Crystal record: Ru2IrCo4 (R3m)

The starting structure is that of Co (Fm-3m), with 2/7 of the Co replaced by Ru and 1/7 of the Co replaced by Ir in one ordered arrangement.

PBEsol: plane-wave DFT, gave the structure
MACE-MPA-0: machine-learned potential, relaxed for itself
r2SCAN: meta-GGA DFT, relaxed for itself

Computing times, on virtual CPUs of a shared AMD EPYC server
Method | k-points | One run
PBEsol | 16×16×16 | 2.6 min on 6 CPUs
r2SCAN | 16×16×16 | 3.2 min on 8 CPUs
MACE-MPA-0 | n/a | under 1 s on 1 CPU
One run is the wall time to compute the 7-atom cell from scratch, at fixed geometry with those k-points, plus any analysis of its bands, orbitals and charges, which differs between methods.

Bulk Ru2IrCo4 was computed with parallel spins. At its relaxed geometry under PBEsol, one antiparallel start ends within 15 meV per magnetic atom, so the true order is left open.

The crystal is trigonal (R3m). Its primitive cell in JSON:
{"lattice_angstrom": [[1.2978, 2.2478, 0.0], [-1.2978, 2.2478, 0.0], [0.0, -1.4986, 14.3844]], "species": ["Co", "Co", "Co", "Co", "Ru", "Ru", "Ir"], "fractional": [[0.2853, 0.2853, 0.8558], [0.5744, 0.5744, 0.7231], [0.4261, 0.4261, 0.2782], [0.7148, 0.7148, 0.1445], [0.0001, 0.0001, 0.0004], [0.1406, 0.1406, 0.4219], [0.8587, 0.8587, 0.576]]}

At 0 K, PBEsol finds no imaginary vibration at the zone centre. In PBEsol it is unstable against its elements.

Property | PBEsol | MACE-MPA-0 | r2SCAN
Formation energy (eV/atom) | 0.152 | 0.146 | n/a
Spin moment per atom (μB) | 0.83 | n/a | 1.24
Volume per atom (Å³) | 11.99 | 12.60 | n/a
Bulk modulus (GPa) | n/a | 245 | n/a

It has no band gap in PBEsol, and the states at the Fermi level are mainly Co d and Ru d.